Computed properties of Sn2GeW3O15 (Cm)

This crystal was modelled from SnWO5 (Cm; itself made from Ta2O5 by substitution) by replacing 33.3% of the Sn by Ge in an ordered pattern.

How was it computed?
Our DFT code relaxed the cell in PBEsol, with our DFT code's soft PAW datasets, plane waves to 420 eV, Gaussian smearing of 0.02 eV. That geometry also served for the hybrid HSE06@PBE (GPAW). A copy was also relaxed with the machine-learned potential SevenNet-l3i5.

Computing times, on virtual CPUs of a shared Intel Xeon (Granite Rapids) server
Method | k-points | One run
PBEsol (our DFT code) | 4×4×4 | 3.1 min on 1 CPU
r2SCAN (VASP) | 4×4×4 | not given
HSE06@PBE (GPAW) | 2×2×2 | not given
SevenNet-l3i5 | n/a | 2.3 s on 1 CPU
One run is the wall time to compute the 21-atom cell from scratch, at fixed geometry with those k-points, plus any analysis of its bands, orbitals and charges, which differs between methods.

Spin-orbit coupling is left out of the properties listed below, though the crystal holds W.

Where are the atoms?
Monoclinic, Cm (No. 8), with a = 12.428 Å, b = 7.086 Å, c = 6.984 Å, β = 124.1°
O 2a (0.0397, 0, 0.914), 2a (0.1774, 0, 0.700), 4b (0.1261, 0.211, 0.340), 4b (0.3612, 0.186, 0.071), 4b (0.1404, 0.265, 0.971), 2a (0.2870, 0, 0.315), 4b (0.3688, 0.189, 0.710), 2a (0.5447, 0, 0.100), 2a (0.6651, 0, 0.682), 2a (0.8272, 0, 0.369), 2a (0.9184, 0, 0.047)
Ge 2a (0.2340, 0, 0.511)
Sn 2a (0.7026, 0, 0.454), 2a (0.7479, 0, 0.027)
W 4b (0.4897, 0.264, 0.003), 2a (0.2336, 0, 0.009)

What does the calculation predict?
Property | Method and value
Band gap (eV) | PBEsol gives 2.11, HSE06@PBE gives 4.03
Formation energy (eV/atom) | PBEsol gives −1.849
Volume per atom (Å³) | PBEsol gives 12.12, SevenNet-l3i5 gives 12.71
Bulk modulus (GPa) | SevenNet-l3i5 gives 143

In PBEsol the gap is indirect; the valence edge is mainly O p; the conduction edge is mainly W d and O p.

What is known of its stability?
At 0 K, SevenNet-l3i5 finds no imaginary vibration at the zone centre.